Relaxed structures: Mo2WAl3O12

In Mo2WAl3O12, every Al atom was replaced by Ga or In. Each began in the structure of Mo2WAl3O12, and the atoms and the lattice relaxed within its symmetry.

Mo2WGa3O12 (C2/m), relaxed in PBEsol (VASP):
{"group": "C2/m", "cell": {"a": 8.674, "b": 6.79, "c": 7.066, "beta": 113.59}, "sites": [["Ga", "2a", 0, 0, 0], ["Ga", "4i", 0.1664, 0.5, 0.6625], ["Mo", "4i", 0.1462, 0.5, 0.1445], ["O", "4g", 0, 0.2809, 0], ["O", "4i", 0.0651, 0.5, 0.362], ["O", "4i", 0.1028, 0, 0.3019], ["O", "4i", 0.2403, 0, 0.0354], ["O", "8j", 0.1623, 0.1913, 0.6634], ["W", "2c", 0, 0, 0.5]]}

Mo2WIn3O12 (C2/m), spin-polarized, relaxed in PBEsol (VASP):
{"group": "C2/m", "cell": {"a": 9.144, "b": 6.939, "c": 7.417, "beta": 112.93}, "sites": [["In", "2a", 0, 0, 0], ["In", "4i", 0.1641, 0.5, 0.6725], ["Mo", "4i", 0.1723, 0.5, 0.1739], ["O", "4g", 0, 0.3216, 0], ["O", "4i", 0.0799, 0.5, 0.3587], ["O", "4i", 0.0962, 0, 0.3135], ["O", "4i", 0.2357, 0, 0.0162], ["O", "8j", 0.1586, 0.1931, 0.6625], ["W", "2c", 0, 0, 0.5]]}

Mo2WIn3O12 (C2/m), held on the lattice of Mo2WAl3O12, relaxed in r2SCAN (VASP):
{"group": "C2/m", "cell": {"a": 8.523, "b": 6.641, "c": 6.94, "beta": 113.58}, "sites": [["In", "2a", 0, 0, 0], ["In", "4i", 0.1652, 0.5, 0.6665], ["Mo", "4i", 0.1466, 0.5, 0.1458], ["O", "4g", 0, 0.2875, 0], ["O", "4i", 0.0741, 0.5, 0.3571], ["O", "4i", 0.0986, 0, 0.3122], ["O", "4i", 0.2403, 0, 0.0234], ["O", "8j", 0.1635, 0.1899, 0.6676], ["W", "2c", 0, 0, 0.5]]}

Mo2WIn3O12 (C2/m), held on the lattice of Mo2WAl3O12, relaxed in PBEsol (VASP):
{"group": "C2/m", "cell": {"a": 8.517, "b": 6.645, "c": 6.941, "beta": 113.78}, "sites": [["In", "2a", 0, 0, 0], ["In", "4i", 0.1646, 0.5, 0.6678], ["Mo", "4i", 0.1477, 0.5, 0.1473], ["O", "4g", 0, 0.2883, 0], ["O", "4i", 0.0755, 0.5, 0.358], ["O", "4i", 0.0993, 0, 0.3129], ["O", "4i", 0.2401, 0, 0.022], ["O", "8j", 0.1638, 0.1903, 0.669], ["W", "2c", 0, 0, 0.5]]}
